Relaxed structures: GdP5

In GdP5, one Gd atom in 6 was replaced by Ca or La. All runs used one cell of 36 atoms, in which the atoms and the lattice relaxed.

GdP5 (P21/m), spin-polarized, relaxed in HSE06:
{"group": "P2_1/m", "cell": {"a": 4.982, "b": 9.443, "c": 5.378, "beta": 101.97}, "sites": [["Gd", "2e", 0.0037, 0.75, 0.3473], ["P", "2e", 0.2843, 0.75, 0.8948], ["P", "4f", 0.2896, 0.0287, 0.4042], ["P", "4f", 0.3855, 0.0914, 0.0467]]}

GdP5 (P21/m), spin-polarized, relaxed in r2SCANh:
{"group": "P2_1/m", "cell": {"a": 4.992, "b": 9.456, "c": 5.391, "beta": 102.19}, "sites": [["Gd", "2e", 0.0042, 0.75, 0.3483], ["P", "2e", 0.2861, 0.75, 0.8969], ["P", "4f", 0.2904, 0.0292, 0.4029], ["P", "4f", 0.385, 0.0911, 0.0465]]}

Ca substituting for Gd in GdP5 (P21/m), 1 in 6, spin-polarized, relaxed in PBEsol:
36
Lattice="6.0306 0 -5.3366 0 -9.4206 0 -8.2576 0 -4.9508" pbc="T T T"
Ca -2.513 -2.355 -8.363
P -1.297 -8.953 -8.198
P -1.297 -5.178 -8.198
P 0.456 -4.303 -7.204
P 0.456 -0.407 -7.204
Gd 1.47 -7.065 -7.147
P -4.356 -4.34 -7.131
P -4.356 -0.37 -7.131
Gd -3.19 -7.065 -7.006
P 2.637 -2.355 -5.688
P 4.254 -3.846 -5.457
P -2.111 -2.355 -5.536
P 4.254 -0.865 -5.457
P -6.88 -2.355 -5.427
P -0.489 -3.825 -5.297
P -0.489 -0.885 -5.297
P -5.255 -3.826 -5.215
P -5.255 -0.884 -5.215
P 2.997 -8.525 -5.121
P 2.997 -5.606 -5.121
P -1.739 -8.537 -4.974
P -1.739 -5.594 -4.974
P 4.639 -7.065 -4.876
P -6.47 -8.528 -4.814
P -6.47 -5.603 -4.814
P -4.818 -7.065 -4.658
P -0.111 -7.065 -4.709
Gd 0.979 -2.355 -3.29
P 2.096 -9.01 -3.181
P 2.096 -5.121 -3.181
Gd -3.771 -2.355 -3.181
P -2.676 -9.018 -3.066
P -2.676 -5.113 -3.066
P -0.878 -4.335 -2.047
P -0.878 -0.375 -2.047
Gd 0.301 -7.065 -1.884

Ca substituting for Gd in GdP5 (P21/m), 1 in 6, spin-polarized, relaxed in r2SCAN:
36
Lattice="6.1862 0 -5.2856 0 -9.4762 0 -8.7689 0 -5.2405" pbc="T T T"
Ca -2.922 -2.369 -8.624
P -1.562 -9.094 -8.389
P -1.562 -5.12 -8.389
P -4.771 -4.445 -7.382
P 0.24 -4.417 -7.365
P -4.771 -0.293 -7.382
P 0.24 -0.321 -7.365
Gd 1.514 -7.107 -7.156
Gd -3.426 -7.107 -7.142
P -7.226 -2.369 -5.77
P 2.717 -2.369 -5.802
P -2.236 -2.369 -5.719
P -5.648 -3.868 -5.492
P -0.655 -3.869 -5.465
P 4.304 -3.871 -5.5
P -5.648 -0.871 -5.492
P -0.655 -0.87 -5.465
P 4.304 -0.867 -5.5
P 3.043 -8.601 -5.073
P 3.043 -5.613 -5.073
P -6.876 -8.591 -5.012
P -1.917 -8.603 -5.045
P -6.876 -5.624 -5.012
P -1.917 -5.611 -5.045
P -5.261 -7.107 -4.78
P 4.637 -7.107 -4.786
P -0.328 -7.107 -4.742
Gd -4.136 -2.369 -3.399
Gd 0.835 -2.369 -3.395
P -2.825 -9.152 -3.157
P 2.158 -9.14 -3.16
P -2.825 -5.063 -3.157
P 2.158 -5.074 -3.16
P -0.995 -4.435 -2.11
P -0.995 -0.303 -2.11
Gd 0.352 -7.107 -1.852

La substituting for Gd in GdP5 (P21/m), 1 in 6, spin-polarized, relaxed in PBEsol:
36
Lattice="6.044 0 -5.3256 0 -9.4557 0 -8.345 0 -5.0188" pbc="T T T"
P -1.447 -8.975 -8.354
P -1.447 -5.209 -8.354
La -2.426 -2.364 -8.363
P 0.315 -4.361 -7.322
P 0.315 -0.367 -7.322
P -4.381 -4.426 -7.168
P -4.381 -0.302 -7.168
Gd 1.537 -7.092 -7.113
Gd -3.214 -7.092 -7.008
P 2.652 -2.364 -5.711
P -6.887 -2.364 -5.615
P 4.274 -3.849 -5.456
P 4.274 -0.878 -5.456
P -0.532 -3.884 -5.374
P -2.131 -2.364 -5.411
P -0.532 -0.843 -5.374
P -5.292 -3.859 -5.287
P -5.292 -0.869 -5.287
P 2.994 -8.591 -5.078
P 2.994 -5.592 -5.078
P -1.804 -8.569 -4.956
P -1.804 -5.615 -4.956
P -6.526 -8.546 -4.915
P -6.526 -5.638 -4.915
P 4.603 -7.092 -4.84
P -0.172 -7.092 -4.71
P -4.878 -7.092 -4.638
Gd 0.837 -2.364 -3.385
P 2.098 -9.132 -3.166
P 2.098 -5.051 -3.166
Gd -3.925 -2.364 -3.207
P -2.708 -9.118 -3.051
P -2.708 -5.066 -3.051
P -0.859 -4.396 -2.031
P -0.859 -0.332 -2.031
Gd 0.32 -7.092 -1.885

La substituting for Gd in GdP5 (P21/m), 1 in 6, spin-polarized, relaxed in r2SCAN:
36
Lattice="6.1812 0 -5.2824 0 -9.5128 0 -8.8204 0 -5.3027" pbc="T T T"
La -2.94 -2.378 -8.692
P -1.636 -9.135 -8.46
P -1.636 -5.134 -8.46
P -4.81 -4.528 -7.425
P 0.194 -4.464 -7.419
P 0.194 -0.292 -7.419
P -4.81 -0.228 -7.425
Gd -3.43 -7.135 -7.148
Gd 1.539 -7.135 -7.146
P -7.227 -2.378 -5.898
P 2.717 -2.378 -5.826
P -2.246 -2.378 -5.686
P -5.673 -3.901 -5.552
P -5.673 -0.855 -5.552
P -0.672 -3.909 -5.514
P 4.29 -3.903 -5.541
P 4.29 -0.853 -5.541
P -0.672 -0.847 -5.514
P -6.924 -8.625 -5.066
P -1.954 -8.641 -5.053
P 3.023 -8.64 -5.053
P -6.924 -5.644 -5.066
P -1.954 -5.628 -5.053
P 3.023 -5.629 -5.053
P -5.319 -7.135 -4.779
P 4.609 -7.135 -4.751
P -0.372 -7.135 -4.742
Gd -4.212 -2.378 -3.438
Gd 0.77 -2.378 -3.45
P -2.861 -9.224 -3.179
P 2.135 -9.228 -3.168
P -2.861 -5.045 -3.179
P 2.135 -5.041 -3.168
P -0.998 -4.486 -2.136
P -0.998 -0.271 -2.136
Gd 0.375 -7.135 -1.846

La substituting for Gd in GdP5 (P21/m), 1 in 6, spin-polarized, relaxed in HSE06:
36
Lattice="6.1568 0 -5.2451 0 -9.4811 0 -8.844 0 -5.3326" pbc="T T T"
La -3.016 -2.37 -8.715
P -1.673 -9.128 -8.434
P -1.673 -5.094 -8.434
P -4.845 -4.523 -7.443
P 0.173 -4.464 -7.407
P 0.173 -0.277 -7.407
P -4.845 -0.217 -7.443
Gd -3.451 -7.111 -7.138
Gd 1.522 -7.111 -7.113
P -7.251 -2.37 -5.93
P 2.69 -2.37 -5.822
P -2.266 -2.37 -5.725
P -5.704 -3.888 -5.572
P -5.704 -0.852 -5.572
P -0.697 -3.893 -5.513
P 4.256 -3.89 -5.523
P 4.256 -0.851 -5.523
P -0.697 -0.847 -5.513
P -6.946 -8.599 -5.075
P -6.946 -5.623 -5.075
P -1.968 -8.612 -5.048
P 3.004 -8.609 -5.023
P -1.968 -5.61 -5.048
P 3.004 -5.613 -5.023
P -5.35 -7.111 -4.774
P -0.394 -7.111 -4.718
P 4.584 -7.111 -4.701
Gd -4.23 -2.37 -3.465
Gd 0.751 -2.37 -3.446
P -2.877 -9.202 -3.181
P -2.877 -5.02 -3.181
P 2.118 -9.205 -3.143
P 2.118 -5.016 -3.143
P -1.009 -4.48 -2.151
P -1.009 -0.261 -2.151
Gd 0.375 -7.111 -1.828

La substituting for Gd in GdP5 (P21/m), 1 in 6, spin-polarized, relaxed in r2SCANh:
36
Lattice="6.1784 0 -5.2681 0 -9.4986 0 -8.8463 0 -5.3229" pbc="T T T"
La -2.989 -2.375 -8.712
P -1.656 -9.136 -8.456
P -1.656 -5.112 -8.456
P -4.838 -4.527 -7.438
P 0.179 -4.467 -7.418
P 0.179 -0.282 -7.418
P -4.838 -0.222 -7.438
Gd -3.442 -7.124 -7.148
Gd 1.538 -7.124 -7.135
P -7.243 -2.375 -5.917
P 2.718 -2.375 -5.828
P -2.251 -2.375 -5.708
P -5.699 -3.899 -5.569
P -5.699 -0.851 -5.569
P -0.685 -3.904 -5.521
P 4.28 -3.9 -5.54
P -0.685 -0.845 -5.521
P 4.28 -0.849 -5.54
P -6.948 -8.617 -5.072
P -1.964 -8.631 -5.053
P -6.948 -5.631 -5.072
P -1.964 -5.617 -5.053
P 3.019 -8.628 -5.04
P 3.019 -5.62 -5.04
P -5.354 -7.124 -4.783
P -0.392 -7.124 -4.737
P 4.596 -7.124 -4.731
Gd -4.236 -2.375 -3.456
Gd 0.759 -2.375 -3.451
P -2.87 -9.216 -3.186
P 2.135 -9.219 -3.16
P -2.87 -5.032 -3.186
P 2.135 -5.029 -3.16
P -1.008 -4.485 -2.144
P -1.008 -0.264 -2.144
Gd 0.384 -7.124 -1.839
